Relaxed structures: GaAl

In GaAl, one Al atom in 16 was replaced by Si, In or Sn. All runs used one cell of 32 atoms, in which the atoms and the lattice relaxed.

GaAl (R-3m), relaxed in PBE (GPAW):
{"group": "R-3m", "cell": {"a": 2.914, "c": 14.261}, "sites": [["Al", "3a", 0, 0, 0], ["Ga", "3b", 0, 0, 0.5]]}

Si substituting for Al in GaAl (R-3m), 1 in 16, relaxed in PBE (GPAW):
{"group": "R-3m", "cell": {"a": 11.638, "c": 14.292}, "sites": [["Al", "9e", 0, 0.5, 0], ["Al", "18f", 0, 0.2476, 0], ["Al", "18h", 0.0837, 0.1673, 0.6651], ["Ga", "3b", 0, 0, 0.5], ["Ga", "9d", 0, 0.5, 0.5], ["Ga", "18g", 0, 0.2502, 0.5], ["Ga", "18h", 0.083, 0.166, 0.1679], ["Si", "3a", 0, 0, 0]]}

In substituting for Al in GaAl (R-3m), 1 in 16, relaxed in PBE (GPAW):
{"group": "R-3m", "cell": {"a": 11.733, "c": 14.358}, "sites": [["Al", "9e", 0, 0.5, 0], ["Al", "18f", 0, 0.2564, 0], ["Al", "18h", 0.083, 0.1659, 0.6664], ["Ga", "3b", 0, 0, 0.5], ["Ga", "9d", 0, 0.5, 0.5], ["Ga", "18g", 0, 0.2489, 0.5], ["Ga", "18h", 0.0854, 0.1709, 0.1706], ["In", "3a", 0, 0, 0]]}

Sn substituting for Al in GaAl (R-3m), 1 in 16, relaxed in PBE (GPAW):
{"group": "R-3m", "cell": {"a": 11.742, "c": 14.409}, "sites": [["Al", "9e", 0, 0.5, 0], ["Al", "18f", 0, 0.2573, 0], ["Al", "18h", 0.083, 0.166, 0.6656], ["Ga", "3b", 0, 0, 0.5], ["Ga", "9d", 0, 0.5, 0.5], ["Ga", "18g", 0, 0.249, 0.5], ["Ga", "18h", 0.0857, 0.1714, 0.1719], ["Sn", "3a", 0, 0, 0]]}
